Relaxed structures: AgGaS2

The crystal structure of AgGaS2 was changed from P3m1 to R-3m or R3m. The composition was held, and the atoms and the lattice relaxed within each structure's symmetry.

AgGaS2 (P3m1), relaxed in vdW-DF3-opt1 (Quantum ESPRESSO):
{"group": "P3m1", "cell": {"a": 3.557, "c": 6.804}, "sites": [["Ag", "1b", "1/3", "2/3", 0.9968], ["Ga", "1a", 0, 0, 0.5353], ["S", "1b", "1/3", "2/3", 0.3503], ["S", "1c", "2/3", "1/3", 0.7527]]}

AgGaS2 (P3m1), relaxed in r2SCAN+D3(BJ) (VASP):
{"group": "P3m1", "cell": {"a": 3.539, "c": 6.818}, "sites": [["Ag", "1b", "1/3", "2/3", 0.9985], ["Ga", "1a", 0, 0, 0.5357], ["S", "1b", "1/3", "2/3", 0.3514], ["S", "1c", "2/3", "1/3", 0.7494]]}

AgGaS2 (R3m), unstable to distortion according to a learned potential, relaxed in r2SCAN (our DFT code):
{"group": "R3m", "cell": {"a": 3.571, "c": 20.722}, "sites": [["Ag", "3a", 0, 0, 0.0006], ["Ga", "3a", 0, 0, 0.1568], ["S", "3a", 0, 0, 0.4207], ["S", "3a", 0, 0, 0.8843]]}

AgGaS2 (R3m), unstable to distortion according to a learned potential, relaxed in LDA (our DFT code):
{"group": "R3m", "cell": {"a": 3.523, "c": 20.109}, "sites": [["Ag", "3a", 0, 0, 0.9982], ["Ga", "3a", 0, 0, 0.8433], ["S", "3a", 0, 0, 0.1147], ["S", "3a", 0, 0, 0.5815]]}

AgGaS2 (R3m), unstable to distortion according to a learned potential, relaxed in vdW-DF3-opt1 (Quantum ESPRESSO):
{"group": "R3m", "cell": {"a": 3.561, "c": 20.584}, "sites": [["Ag", "3a", 0, 0, 0.001], ["Ga", "3a", 0, 0, 0.1568], ["S", "3a", 0, 0, 0.4196], ["S", "3a", 0, 0, 0.8849]]}

AgGaS2 (R3m), unstable to distortion according to a learned potential, relaxed in r2SCAN+D3(BJ) (VASP):
{"group": "R3m", "cell": {"a": 3.546, "c": 20.621}, "sites": [["Ag", "3a", 0, 0, 0.9995], ["Ga", "3a", 0, 0, 0.8433], ["S", "3a", 0, 0, 0.1154], ["S", "3a", 0, 0, 0.5795]]}
